Tetragonal Cu2MgHfO4 from first principles

Cu2MgHfO4 was modelled from Cu2ZnSnO4 (P4mm; itself made from SnO by substitution) by replacing Zn by Mg, then replacing Sn by Hf.

How was it computed?
Structure relaxed by rev-vdW-DF2 in the program VASP.

Computing times, on virtual CPUs of a shared server
Method | k-points | One run
rev-vdW-DF2 (VASP) | 10×10×5 | 2 min on 2 CPUs
MS2 (VASP) | 10×10×5 | 7.6 min on 2 CPUs
One run is the wall time to compute the 8-atom cell from scratch, at fixed geometry with those k-points, plus any analysis of its bands, orbitals and charges, which differs between methods.

A machine-learned potential finds that this structure, once disturbed, distorts and gains at least 422 meV per atom. The density of states is a broadened average over interpolated bands, and can be 20% or more from the value at the Fermi level itself.

Where are the atoms?
data_Cu2MgHfO4
_symmetry_space_group_name_H-M 'P4mm'
_symmetry_Int_Tables_number 99
_cell_length_a 3.768
_cell_length_b 3.768
_cell_length_c 6.621
_cell_angle_alpha 90
_cell_angle_beta 90
_cell_angle_gamma 90
loop_
_atom_site_label
_atom_site_fract_x
_atom_site_fract_y
_atom_site_fract_z
O1 0 0.5 0.9315
O2 0 0.5 0.5278
Cu1 0.5 0.5 0.354
Cu2 0.5 0.5 0.9679
Mg1 0 0 0.1034
Hf1 0 0 0.656

What does the calculation predict?
Formation energy (eV/atom): rev-vdW-DF2 gives −1.709
Volume per atom (Å³): rev-vdW-DF2 gives 11.75
Density of states at E_F (states/eV per atom): rev-vdW-DF2 gives 0.23

It has no band gap in rev-vdW-DF2, and the states at the Fermi level are mainly Cu d and O p.